Tetragonal Li3InMn4Sn4 from first principles

Li3InMn4Sn4 was built from MgMnSn (P4/nmm) by replacing Mg by In, then replacing 75% of the In by Li in an ordered pattern.

Structure relaxed by r2SCAN in a DFT program. Relaxed separately: the hybrid HSE06 and PBEsol.

Computing times, on virtual CPUs of a shared AMD EPYC server
Method | k-points | One run
r2SCAN | 5×5×5 | 3 min on 1 CPU
PBEsol | 5×5×5 | 92 s on 1 CPU
HSE06 | 5×5×5 | 2.1 min on 12 CPUs
HSE12s | 5×5×5 | 2.3 min on 12 CPUs
PBEsol+DMFT (w2dynamics) | 6×6×6 | not given
One run is the wall time to compute the 12-atom cell from scratch, at fixed geometry with those k-points, plus any analysis of its bands, orbitals and charges, which differs between methods. DMFT's k-points and times are for primitive cells, which can have fewer atoms, and one run covers its bands and all the iterations of its loop.

r2SCAN tends to overstate a metal's moments. The formation energy's elemental references include antiferromagnetic fcc Mn. HSE06 tends to make a metal's bands too wide and its moments too large, so a GGA is often nearer to measurement. The density of states is a broadened average over interpolated bands, and can be 20% or more from the value at the Fermi level itself. Bulk Li3InMn4Sn4 was computed with parallel spins. At its relaxed geometry under PBEsol, the lower of two antiparallel starts ends within 15 meV per magnetic atom, so the true order is left open. That test may not hold for r2SCAN, which finds much larger moments.

The crystal is tetragonal (I4mm). Its primitive cell in extended XYZ format, in Å:
12
Lattice="-4.3272 4.3272 0 -4.3272 -4.3272 0 4.3272 0 6.8111" pbc="T T T"
Li -6.491 0 2.176
Li -2.164 0 2.176
Li 0 2.164 4.657
In 0 -2.164 4.59
Mn -4.327 -4.275 0.009
Mn -4.327 -0.052 0.009
Mn -2.215 -2.164 0.009
Mn -6.439 -2.164 0.009
Sn 2.164 0 5.044
Sn -2.164 0 5.044
Sn -4.327 -2.164 1.841
Sn -4.327 2.164 1.679

Formation energy (eV/atom): r2SCAN gives −0.125, HSE06 gives −0.124, PBEsol gives 0.036
Spin moment per atom (μB): r2SCAN gives 1.31, HSE06 gives 1.41, PBEsol gives 0.78
Volume per atom (Å³): r2SCAN gives 21.26, HSE06 gives 22.14, PBEsol gives 18.24
Density of states within 0.4 eV of E_F (states/eV per atom): r2SCAN gives 0.44, HSE06 gives 0.28, PBEsol gives 0.61

It has no band gap in r2SCAN. It has none in HSE06 or HSE12s either. Dynamical mean-field theory (PBEsol+DMFT in w2dynamics; U = 6 eV and J = 0.76 eV on Mn d) describes the paramagnet at 600 K. Such results depend on U and J. The paramagnet is a bad metal, in which d electrons of Mn scatter too strongly to form quasiparticles, so it has no mass enhancement. It has unscreened d moments of up to 3.6 μB.

At 0 K, r2SCAN finds no imaginary vibration at the zone centre, though PBEsol finds it unstable, with imaginary vibration at the zone centre (down to 44i cm⁻¹).